Relaxed structures: Mo2S3Se

In Mo2S3Se, one S atom in 12 (site 3 of 3) was replaced by N, Cl or As. All runs used one cell of 24 atoms, in which the atoms and the lattice relaxed.

N substituting for S (site 3 of 3) in Mo2S3Se (Pmn21), 1 in 12, relaxed in PBE+D3(BJ) (VASP):
24
Lattice="-3.1686 -0.0221 -5.4815 3.1686 -0.0221 -5.4815 0 -12.218 -0.0501" pbc="T T T"
Se -0.007 -10.525 -9.15
Mo 0.076 -6.094 -9.245
S 0.002 -1.575 -9.091
S -0.004 -7.614 -7.368
S -0.007 -4.53 -7.389
Mo -0.002 -0.036 -7.268
Mo 1.584 -6.059 -6.459
S -1.584 -10.711 -6.412
S 1.584 -10.711 -6.412
Mo -1.584 -6.08 -6.378
Se 1.584 -1.763 -6.354
Se -1.584 -1.768 -6.336
Mo -1.584 -12.233 -4.576
S -1.584 -7.766 -4.635
S 1.584 -7.6 -4.622
N -1.584 -5.077 -4.641
S 1.584 -4.518 -4.621
Mo 1.584 -0.026 -4.53
Mo -0.076 -6.072 -3.763
Se 0.007 -10.503 -3.669
S -0.002 -1.553 -3.609
S 0.004 -7.592 -1.886
S 0.007 -4.508 -1.907
Mo 0.002 -0.014 -1.786

Cl substituting for S (site 3 of 3) in Mo2S3Se (Pmn21), 1 in 12, relaxed in PBE+D3(BJ) (VASP):
24
Lattice="-3.1841 0.0081 -5.5079 3.1841 0.0081 -5.5079 0 -12.3068 0.0184" pbc="T T T"
Se 0.002 -10.564 -9.175
S -0.001 -1.52 -9.192
Mo -0.026 -6.158 -9.143
Mo 0.002 -12.293 -7.338
S -0.014 -7.718 -7.327
S 0.004 -4.602 -7.321
S -1.592 -10.762 -6.416
S 1.592 -10.759 -6.416
Mo -1.592 -6.156 -6.434
Mo 1.592 -6.159 -6.405
Se -1.592 -1.717 -6.448
Se 1.592 -1.721 -6.442
S -1.592 -7.682 -4.574
S 1.592 -7.718 -4.559
S 1.592 -4.603 -4.567
Cl -1.592 -4.465 -4.56
Mo -1.592 0.004 -4.603
Mo 1.592 0.006 -4.603
Se -0.002 -10.572 -3.667
S 0.001 -1.528 -3.684
Mo 0.026 -6.166 -3.635
Mo -0.002 -12.301 -1.83
S 0.014 -7.726 -1.819
S -0.004 -4.61 -1.813

As substituting for S (site 3 of 3) in Mo2S3Se (Pmn21), 1 in 12, relaxed in PBE+D3(BJ) (VASP):
24
Lattice="-3.198 0.0063 -5.5318 3.198 0.0063 -5.5318 0 -12.0937 0.0144" pbc="T T T"
Se -0.002 -10.378 -9.216
Mo -0.014 -6.035 -9.193
S 0.008 -1.533 -9.235
S -0.005 -4.498 -7.36
Mo 0.001 -0.015 -7.388
S 0.015 -7.583 -7.347
S -1.599 -10.578 -6.452
Mo -1.599 -6.037 -6.451
Se -1.599 -1.733 -6.46
Se 1.599 -1.736 -6.468
S 1.599 -10.584 -6.446
Mo 1.599 -6.022 -6.437
S 1.599 -7.581 -4.614
S -1.599 -7.549 -4.595
S 1.599 -4.496 -4.585
As -1.599 -4.32 -4.585
Mo -1.599 -0.01 -4.622
Mo 1.599 -0.021 -4.619
Se 0.002 -10.384 -3.684
Mo 0.014 -6.041 -3.662
S -0.008 -1.539 -3.703
Mo -0.001 -0.022 -1.856
S -0.015 -7.589 -1.815
S 0.005 -4.505 -1.828
